Relaxed structures: Mn2Fe2PdNi3

A uniaxial stress strained Mn2Fe2PdNi3 along [001]. Positive strain is tensile. The atoms and the rest of the lattice relaxed, so that the only stress is the imposed one.

Mn2Fe2PdNi3 (P4mm), -1.5% uniaxial strain along [001], spin-polarized, relaxed in PBEsol (VASP):
{"group": "P4mm", "cell": {"a": 2.651, "c": 13.514}, "sites": [["Fe", "1a", 0, 0, 0.2359], ["Fe", "1a", 0, 0, 0.7547], ["Mn", "1a", 0, 0, 0.5144], ["Mn", "1a", 0, 0, 0.9952], ["Ni", "1b", 0.5, 0.5, 0.1175], ["Ni", "1b", 0.5, 0.5, 0.637], ["Ni", "1b", 0.5, 0.5, 0.8729], ["Pd", "1b", 0.5, 0.5, 0.3725]]}

Mn2Fe2PdNi3 (P4mm), -0.75% uniaxial strain along [001], spin-polarized, relaxed in PBEsol (VASP):
{"group": "P4mm", "cell": {"a": 2.641, "c": 13.617}, "sites": [["Fe", "1a", 0, 0, 0.2361], ["Fe", "1a", 0, 0, 0.7546], ["Mn", "1a", 0, 0, 0.5143], ["Mn", "1a", 0, 0, 0.9952], ["Ni", "1b", 0.5, 0.5, 0.1176], ["Ni", "1b", 0.5, 0.5, 0.6368], ["Ni", "1b", 0.5, 0.5, 0.8728], ["Pd", "1b", 0.5, 0.5, 0.3727]]}

Mn2Fe2PdNi3 (P4mm), +0.75% uniaxial strain along [001], spin-polarized, relaxed in PBEsol (VASP):
{"group": "P4mm", "cell": {"a": 2.624, "c": 13.823}, "sites": [["Fe", "1a", 0, 0, 0.2362], ["Fe", "1a", 0, 0, 0.7545], ["Mn", "1a", 0, 0, 0.5141], ["Mn", "1a", 0, 0, 0.9955], ["Ni", "1b", 0.5, 0.5, 0.1178], ["Ni", "1b", 0.5, 0.5, 0.6366], ["Ni", "1b", 0.5, 0.5, 0.8729], ["Pd", "1b", 0.5, 0.5, 0.3725]]}

Mn2Fe2PdNi3 (P4mm), +1.5% uniaxial strain along [001], spin-polarized, relaxed in PBEsol (VASP):
{"group": "P4mm", "cell": {"a": 2.614, "c": 13.926}, "sites": [["Fe", "1a", 0, 0, 0.2364], ["Fe", "1a", 0, 0, 0.7544], ["Mn", "1a", 0, 0, 0.5139], ["Mn", "1a", 0, 0, 0.9956], ["Ni", "1b", 0.5, 0.5, 0.118], ["Ni", "1b", 0.5, 0.5, 0.6363], ["Ni", "1b", 0.5, 0.5, 0.8729], ["Pd", "1b", 0.5, 0.5, 0.3726]]}

Mn2Fe2PdNi3 (P4mm), +1.5% uniaxial strain along [001], other dimensions held, spin-polarized, relaxed in PBEsol (VASP):
{"group": "P4mm", "cell": {"a": 2.633, "c": 13.926}, "sites": [["Fe", "1a", 0, 0, 0.2363], ["Fe", "1a", 0, 0, 0.7545], ["Mn", "1a", 0, 0, 0.514], ["Mn", "1a", 0, 0, 0.9955], ["Ni", "1b", 0.5, 0.5, 0.1179], ["Ni", "1b", 0.5, 0.5, 0.6366], ["Ni", "1b", 0.5, 0.5, 0.8728], ["Pd", "1b", 0.5, 0.5, 0.3724]]}
